Relaxed structures: Ta3Nb5N8

The amount of C in Ta3Nb5N8 was varied, by putting it in place of one N atom (site 7 of 8) in cells of 48 and 16 atoms. In each cell the atoms and the lattice relaxed.

C substituting for N (site 7 of 8) in Ta3Nb5N8 (P3m1), 4.17% C, relaxed in PBEsol (VASP):
{"group": "P31m", "cell": {"a": 5.083, "c": 22.885}, "sites": [["C", "1a", 0, 0, 0.7498], ["N", "1a", 0, 0, 0.0003], ["N", "1a", 0, 0, 0.1251], ["N", "1a", 0, 0, 0.2502], ["N", "1a", 0, 0, 0.375], ["N", "1a", 0, 0, 0.4997], ["N", "1a", 0, 0, 0.6245], ["N", "1a", 0, 0, 0.8755], ["N", "2b", "1/3", "2/3", 0.0003], ["N", "2b", "1/3", "2/3", 0.1251], ["N", "2b", "1/3", "2/3", 0.2502], ["N", "2b", "1/3", "2/3", 0.375], ["N", "2b", "1/3", "2/3", 0.4997], ["N", "2b", "1/3", "2/3", 0.6243], ["N", "2b", "1/3", "2/3", 0.7494], ["N", "2b", "1/3", "2/3", 0.8759], ["Nb", "3c", 0, 0.3333, 0.5622], ["Nb", "3c", 0, 0.3333, 0.4375], ["Nb", "3c", 0, 0.3333, 0.1879], ["Nb", "3c", 0, "1/3", 0.3127], ["Nb", "3c", 0, 0.3337, 0.8121], ["Ta", "3c", 0, 0.3332, 0.6875], ["Ta", "3c", 0, 0.3333, 0.9373], ["Ta", "3c", 0, 0.3333, 0.0628]]}

C substituting for N (site 7 of 8) in Ta3Nb5N8 (P3m1), 12.5% C, relaxed in PBEsol (VASP):
16
Lattice="1.4713 2.5484 0 -2.9427 0 0 0 0 22.8722" pbc="T T T"
N 0 1.699 0.012
Ta 0 0 1.437
N 0 1.699 2.864
Nb 0 0 4.298
N 0 1.699 5.724
Nb 0 0 7.151
N 0 1.699 8.574
Nb 0 0 10.004
N 0 1.699 11.421
Nb 0 0 12.856
N 0 1.699 14.259
Ta 0 0 15.731
C 0 1.699 17.147
Nb 0 0 18.568
N 0 1.699 20.053
Ta 0 0 21.441

C substituting for N (site 7 of 8) in Ta3Nb5N8 (P3m1), 12.5% C, relaxed in r2SCAN (VASP):
16
Lattice="1.4803 2.564 0 -2.9607 0 0 0 0 23.0188" pbc="T T T"
N 0 1.709 0.011
Ta 0 0 1.442
N 0 1.709 2.875
Nb 0 0 4.322
N 0 1.709 5.758
Nb 0 0 7.196
N 0 1.709 8.628
Nb 0 0 10.07
N 0 1.709 11.496
Nb 0 0 12.943
N 0 1.709 14.357
Ta 0 0 15.839
C 0 1.709 17.255
Nb 0 0 18.683
N 0 1.709 20.187
Ta 0 0 21.577
